Computed properties of In2GaBAs4 (Pm)

In2GaBAs4 was modelled from In2AlBN4 (Pm; itself made from AlN by substitution) by replacing Al by Ga, then replacing N by As.

Method
PBEsol: plane-wave DFT (VASP), gave the structure
SevenNet-0: machine-learned potential, relaxed for itself

Computing times, on virtual CPUs of a shared server
Method | k-points | Work | Runs | Total CPU time
PBEsol (VASP) | 4×7×4 or 5×8×5 | 3 cells of 8 atoms, relaxed | 35 | 31 min
SevenNet-0 | n/a | 3 cells of 8 atoms, relaxed, some with phonons and elastic constants | 116 | 0.7 min
This crystal was computed as one of a series. A total includes any relaxation, mostly from another method's geometry, and further runs for band edges, spin states, other properties or references, whose cells and meshes can differ.

Properties
Method | Formation energy (eV/atom) | Volume per atom (Å³) | Bulk modulus (GPa)
PBEsol | −0.004 | 22.59 | n/a
SevenNet-0 | −0.032 | 23.31 | 54

It has no band gap in PBEsol. The tight-binding model GFN1-xTB has no result, as it failed a test of convergence.

Stability
At 0 K, SevenNet-0 finds no imaginary vibration in a supercell of 32 atoms.

Structure
The crystal is monoclinic (Pm). Its primitive cell in POSCAR format:
In2GaBAs4
1.0
6.5172 0 0.0023
0 3.9389 0
0.0019 0 7.0407
B As Ga In
1 4 1 2
Direct
0.5025 0.5 0.8311
0.9001 0 0.3602
0.3977 0.5 0.1099
0.8269 0.5 0.8202
0.3863 0 0.7042
0.0012 0 0.6886
0.5025 0 0.3354
0.0027 0.5 0.1504

In has 4 As at 2.55 to 2.70 Å; Ga has 4 As at 2.40 to 2.51 Å; B has 4 As at 2.08 to 2.29 Å.